Relaxed structures: Hf3ZrO8

Biaxial strain was applied to Hf3ZrO8 in the (001) plane. Positive strain is tensile. Indices refer to the conventional cell of the ordered crystal (Amm2). On the tetragonal axes of the simpler crystal in which Zr and Hf aren't told apart, (001) is of the type {001}. The atoms and the rest of the lattice relaxed, so that the only stress is the imposed one.

Hf3ZrO8 (Amm2), relaxed in TM (VASP):
{"group": "Amm2", "cell": {"a": 3.577, "b": 7.151, "c": 10.373}, "sites": [["Hf", "2a", 0, 0, 0.0006], ["Hf", "4e", 0.5, 0.2496, 0.75], ["O", "2b", 0.5, 0, 0.0987], ["O", "2b", 0.5, 0, 0.3484], ["O", "2b", 0.5, 0, 0.6012], ["O", "2b", 0.5, 0, 0.8491], ["O", "4d", 0, 0.2473, 0.1512], ["O", "4d", 0, 0.2483, 0.9], ["Zr", "2a", 0, 0, 0.4994]]}

Hf3ZrO8 (Amm2), +1% biaxial strain in the (001) plane, relaxed in r2SCAN (our DFT code):
{"group": "Amm2", "cell": {"a": 3.619, "b": 7.236, "c": 10.374}, "sites": [["Hf", "2a", 0, 0, 0.0006], ["Hf", "4e", 0.5, 0.2498, 0.75], ["O", "2b", 0.5, 0, 0.0972], ["O", "2b", 0.5, 0, 0.3471], ["O", "2b", 0.5, 0, 0.5986], ["O", "2b", 0.5, 0, 0.8473], ["O", "4d", 0, 0.2481, 0.1528], ["O", "4d", 0, 0.2488, 0.9021], ["Zr", "2a", 0, 0, 0.4995]]}

Hf3ZrO8 (Amm2), +1% biaxial strain in the (001) plane, relaxed in PBEsol (our DFT code):
{"group": "Amm2", "cell": {"a": 3.607, "b": 7.214, "c": 10.294}, "sites": [["Hf", "2a", 0, 0, 0.0005], ["Hf", "4e", 0.5, 0.2499, 0.75], ["O", "2b", 0.5, 0, 0.0993], ["O", "2b", 0.5, 0, 0.3491], ["O", "2b", 0.5, 0, 0.6004], ["O", "2b", 0.5, 0, 0.8494], ["O", "4d", 0, 0.2484, 0.1507], ["O", "4d", 0, 0.2491, 0.9002], ["Zr", "2a", 0, 0, 0.4996]]}

Hf3ZrO8 (Amm2), +1% biaxial strain in the (001) plane, relaxed in TM (VASP):
{"group": "Amm2", "cell": {"a": 3.613, "b": 7.222, "c": 10.329}, "sites": [["Hf", "2a", 0, 0, 0.0007], ["Hf", "4e", 0.5, 0.2496, 0.75], ["O", "2b", 0.5, 0, 0.0981], ["O", "2b", 0.5, 0, 0.3478], ["O", "2b", 0.5, 0, 0.6005], ["O", "2b", 0.5, 0, 0.8484], ["O", "4d", 0, 0.2472, 0.1519], ["O", "4d", 0, 0.2482, 0.9007], ["Zr", "2a", 0, 0, 0.4994]]}

Hf3ZrO8 (Amm2), +2% biaxial strain in the (001) plane, relaxed in r2SCAN (our DFT code):
{"group": "Amm2", "cell": {"a": 3.655, "b": 7.308, "c": 10.336}, "sites": [["Hf", "2a", 0, 0, 0.0006], ["Hf", "4e", 0.5, 0.2498, 0.75], ["O", "2b", 0.5, 0, 0.0964], ["O", "2b", 0.5, 0, 0.3463], ["O", "2b", 0.5, 0, 0.5978], ["O", "2b", 0.5, 0, 0.8465], ["O", "4d", 0, 0.2479, 0.1536], ["O", "4d", 0, 0.2488, 0.9029], ["Zr", "2a", 0, 0, 0.4994]]}

Hf3ZrO8 (Amm2), +2% biaxial strain in the (001) plane, relaxed in PBEsol (our DFT code):
{"group": "Amm2", "cell": {"a": 3.643, "b": 7.285, "c": 10.255}, "sites": [["Hf", "2a", 0, 0, 0.0005], ["Hf", "4e", 0.5, 0.25, 0.75], ["O", "2b", 0.5, 0, 0.0986], ["O", "2b", 0.5, 0, 0.3484], ["O", "2b", 0.5, 0, 0.5996], ["O", "2b", 0.5, 0, 0.8486], ["O", "4d", 0, 0.2483, 0.1515], ["O", "4d", 0, 0.2491, 0.9009], ["Zr", "2a", 0, 0, 0.4995]]}

Hf3ZrO8 (Amm2), +2% biaxial strain in the (001) plane, relaxed in TM (VASP):
{"group": "Amm2", "cell": {"a": 3.648, "b": 7.294, "c": 10.289}, "sites": [["Hf", "2a", 0, 0, 0.0008], ["Hf", "4e", 0.5, 0.2497, 0.75], ["O", "2b", 0.5, 0, 0.0973], ["O", "2b", 0.5, 0, 0.3471], ["O", "2b", 0.5, 0, 0.5997], ["O", "2b", 0.5, 0, 0.8476], ["O", "4d", 0, 0.247, 0.1526], ["O", "4d", 0, 0.2482, 0.9015], ["Zr", "2a", 0, 0, 0.4993]]}

Hf3ZrO8 (Amm2), +3% biaxial strain in the (001) plane, relaxed in r2SCAN (our DFT code):
{"group": "Amm2", "cell": {"a": 3.691, "b": 7.38, "c": 10.304}, "sites": [["Hf", "2a", 0, 0, 0.0007], ["Hf", "4e", 0.5, 0.2499, 0.75], ["O", "2b", 0.5, 0, 0.0955], ["O", "2b", 0.5, 0, 0.3455], ["O", "2b", 0.5, 0, 0.5968], ["O", "2b", 0.5, 0, 0.8456], ["O", "4d", 0, 0.2478, 0.1545], ["O", "4d", 0, 0.2488, 0.9038], ["Zr", "2a", 0, 0, 0.4994]]}

Hf3ZrO8 (Amm2), +3% biaxial strain in the (001) plane, relaxed in PBEsol (our DFT code):
{"group": "Amm2", "cell": {"a": 3.679, "b": 7.356, "c": 10.218}, "sites": [["Hf", "2a", 0, 0, 0.0006], ["Hf", "4e", 0.5, 0.25, 0.75], ["O", "2b", 0.5, 0, 0.0978], ["O", "2b", 0.5, 0, 0.3476], ["O", "2b", 0.5, 0, 0.5987], ["O", "2b", 0.5, 0, 0.8478], ["O", "4d", 0, 0.2481, 0.1523], ["O", "4d", 0, 0.2491, 0.9017], ["Zr", "2a", 0, 0, 0.4995]]}

Hf3ZrO8 (Amm2), +3% biaxial strain in the (001) plane, other dimensions held, relaxed in r2SCAN (our DFT code):
{"group": "Amm2", "cell": {"a": 3.691, "b": 7.38, "c": 10.418}, "sites": [["Hf", "2a", 0, 0, 0.0007], ["Hf", "4e", 0.5, 0.2498, 0.75], ["O", "2b", 0.5, 0, 0.0939], ["O", "2b", 0.5, 0, 0.3438], ["O", "2b", 0.5, 0, 0.5952], ["O", "2b", 0.5, 0, 0.8438], ["O", "4d", 0, 0.2477, 0.1562], ["O", "4d", 0, 0.2487, 0.9055], ["Zr", "2a", 0, 0, 0.4993]]}

Hf3ZrO8 (Amm2), +3% biaxial strain in the (001) plane, other dimensions held, relaxed in PBEsol (our DFT code):
{"group": "Amm2", "cell": {"a": 3.679, "b": 7.356, "c": 10.337}, "sites": [["Hf", "2a", 0, 0, 0.0006], ["Hf", "4e", 0.5, 0.25, 0.75], ["O", "2b", 0.5, 0, 0.0959], ["O", "2b", 0.5, 0, 0.3458], ["O", "2b", 0.5, 0, 0.5968], ["O", "2b", 0.5, 0, 0.8459], ["O", "4d", 0, 0.248, 0.1542], ["O", "4d", 0, 0.249, 0.9036], ["Zr", "2a", 0, 0, 0.4995]]}

Hf3ZrO8 (Amm2), +3% biaxial strain in the (001) plane, other dimensions held, relaxed in TM (VASP):
{"group": "Amm2", "cell": {"a": 3.684, "b": 7.365, "c": 10.373}, "sites": [["Hf", "2a", 0, 0, 0.0009], ["Hf", "4e", 0.5, 0.2497, 0.75], ["O", "2b", 0.5, 0, 0.0948], ["O", "2b", 0.5, 0, 0.3446], ["O", "2b", 0.5, 0, 0.5972], ["O", "2b", 0.5, 0, 0.845], ["O", "4d", 0, 0.2468, 0.1551], ["O", "4d", 0, 0.2481, 0.904], ["Zr", "2a", 0, 0, 0.4992]]}
